Relaxed structures: LuAu2In

In LuAu2In, one In atom in 8 was replaced by Ga, Cd or Pb. All runs used one cell of 32 atoms, in which the atoms and the lattice relaxed.

LuAu2In (Fm-3m), relaxed in TPSS (VASP):
{"group": "Fm-3m", "cell": {"a": 6.766}, "sites": [["Au", "8c", 0.25, 0.25, 0.25], ["In", "4a", 0, 0, 0], ["Lu", "4b", 0, 0, 0.5]]}

Ga substituting for In in LuAu2In (Fm-3m), 1 in 8, relaxed in PBE (VASP):
{"group": "Fm-3m", "cell": {"a": 13.829}, "sites": [["Au", "32f", 0.1222, 0.1222, 0.1222], ["Au", "32f", 0.1252, 0.1252, 0.3748], ["Ga", "4a", 0, 0, 0], ["In", "4b", 0, 0, 0.5], ["In", "24d", 0, 0.25, 0.25], ["Lu", "8c", 0.25, 0.25, 0.25], ["Lu", "24e", 0, 0, 0.2498]]}

Cd substituting for In in LuAu2In (Fm-3m), 1 in 8, relaxed in PBE (VASP):
{"group": "Fm-3m", "cell": {"a": 13.859}, "sites": [["Au", "32f", 0.1246, 0.1246, 0.1246], ["Au", "32f", 0.125, 0.125, 0.375], ["Cd", "4a", 0, 0, 0], ["In", "4b", 0, 0, 0.5], ["In", "24d", 0, 0.25, 0.25], ["Lu", "8c", 0.25, 0.25, 0.25], ["Lu", "24e", 0, 0, 0.2497]]}

Pb substituting for In in LuAu2In (Fm-3m), 1 in 8, relaxed in PBE (VASP):
{"group": "Fm-3m", "cell": {"a": 13.906}, "sites": [["Au", "32f", 0.1242, 0.1242, 0.3758], ["Au", "32f", 0.1285, 0.1285, 0.1285], ["In", "4b", 0, 0, 0.5], ["In", "24d", 0, 0.25, 0.25], ["Lu", "8c", 0.25, 0.25, 0.25], ["Lu", "24e", 0, 0, 0.2495], ["Pb", "4a", 0, 0, 0]]}

Pb substituting for In in LuAu2In (Fm-3m), 1 in 8, relaxed in TPSS (VASP):
{"group": "Fm-3m", "cell": {"a": 13.578}, "sites": [["Au", "32f", 0.1244, 0.1244, 0.3756], ["Au", "32f", 0.128, 0.128, 0.128], ["In", "4b", 0, 0, 0.5], ["In", "24d", 0, 0.25, 0.25], ["Lu", "8c", 0.25, 0.25, 0.25], ["Lu", "24e", 0, 0, 0.2492], ["Pb", "4a", 0, 0, 0]]}
